Relaxed structures: HfO2

Biaxial strain was applied to HfO2 in the (110) plane. Positive strain is tensile. The atoms and the rest of the lattice relaxed, so that the only stress is the imposed one.

HfO2 (P42/nmc), relaxed in r2SCAN (VASP):
{"group": "P4_2/nmc", "origin": 2, "cell": {"a": 3.561, "c": 5.173}, "sites": [["Hf", "2a", 0.25, 0.75, 0.25], ["O", "4d", 0.25, 0.25, 0.4468]]}

HfO2 (P42/nmc), relaxed in LDA+SOC (VASP):
{"group": "P4_2/nmc", "origin": 2, "cell": {"a": 3.527, "c": 5.079}, "sites": [["Hf", "2a", 0.25, 0.75, 0.25], ["O", "4d", 0.25, 0.25, 0.4555]]}

HfO2 (P42/nmc), -3% biaxial strain in the (110) plane, relaxed in r2SCAN (VASP):
{"group": "Ccce", "origin": 2, "cell": {"a": 4.885, "b": 5.096, "c": 5.018}, "sites": [["Hf", "4a", 0, 0.25, 0.25], ["O", "8h", 0.25, 0, 0.458]]}

HfO2 (P42/nmc), -3% biaxial strain in the (110) plane, relaxed in PBEsol (Quantum ESPRESSO):
{"group": "Ccce", "origin": 2, "cell": {"a": 4.89, "b": 5.102, "c": 4.99}, "sites": [["Hf", "4a", 0, 0.25, 0.25], ["O", "8h", 0.25, 0, 0.4655]]}

HfO2 (P42/nmc), -1.5% biaxial strain in the (110) plane, relaxed in r2SCAN (VASP):
{"group": "Ccce", "origin": 2, "cell": {"a": 4.961, "b": 5.066, "c": 5.096}, "sites": [["Hf", "4a", 0, 0.25, 0.25], ["O", "8h", 0.25, 0, 0.4526]]}

HfO2 (P42/nmc), -1.5% biaxial strain in the (110) plane, relaxed in PBEsol (Quantum ESPRESSO):
{"group": "Ccce", "origin": 2, "cell": {"a": 4.966, "b": 5.071, "c": 5.067}, "sites": [["Hf", "4a", 0, 0.25, 0.25], ["O", "8h", 0.25, 0, 0.4596]]}

HfO2 (P42/nmc), -1.5% biaxial strain in the (110) plane, relaxed in LDA+SOC (VASP):
{"group": "Ccce", "origin": 2, "cell": {"a": 4.914, "b": 5.02, "c": 5.003}, "sites": [["Hf", "4a", 0, 0.25, 0.25], ["O", "8h", 0.25, 0, 0.4617]]}

HfO2 (P42/nmc), +1.5% biaxial strain in the (110) plane, relaxed in r2SCAN (VASP):
{"group": "Ccce", "origin": 2, "cell": {"a": 5.006, "b": 5.112, "c": 5.251}, "sites": [["Hf", "4a", 0, 0.25, 0.25], ["O", "8h", 0.25, 0, 0.059]]}

HfO2 (P42/nmc), +1.5% biaxial strain in the (110) plane, relaxed in PBEsol (Quantum ESPRESSO):
{"group": "Ccce", "origin": 2, "cell": {"a": 5.011, "b": 5.117, "c": 5.221}, "sites": [["Hf", "4a", 0, 0.25, 0.25], ["O", "8h", 0.25, 0, 0.0528]]}

HfO2 (P42/nmc), +3% biaxial strain in the (110) plane, relaxed in r2SCAN (VASP):
{"group": "Ccce", "origin": 2, "cell": {"a": 4.975, "b": 5.187, "c": 5.329}, "sites": [["Hf", "4a", 0, 0.25, 0.25], ["O", "8h", 0.25, 0, 0.0648]]}

HfO2 (P42/nmc), +3% biaxial strain in the (110) plane, relaxed in PBEsol (Quantum ESPRESSO):
{"group": "Ccce", "origin": 2, "cell": {"a": 4.98, "b": 5.193, "c": 5.298}, "sites": [["Hf", "4a", 0, 0.25, 0.25], ["O", "8h", 0.25, 0, 0.0592]]}

HfO2 (P42/nmc), +3% biaxial strain in the (110) plane, other dimensions held, relaxed in r2SCAN (VASP):
{"group": "Ccce", "origin": 2, "cell": {"a": 5.036, "b": 5.187, "c": 5.329}, "sites": [["Hf", "4a", 0, 0.25, 0.25], ["O", "8h", 0.25, 0, 0.0662]]}

HfO2 (P42/nmc), +3% biaxial strain in the (110) plane, other dimensions held, relaxed in PBEsol (Quantum ESPRESSO):
{"group": "Ccce", "origin": 2, "cell": {"a": 5.041, "b": 5.193, "c": 5.298}, "sites": [["Hf", "4a", 0, 0.25, 0.25], ["O", "8h", 0.25, 0, 0.0605]]}
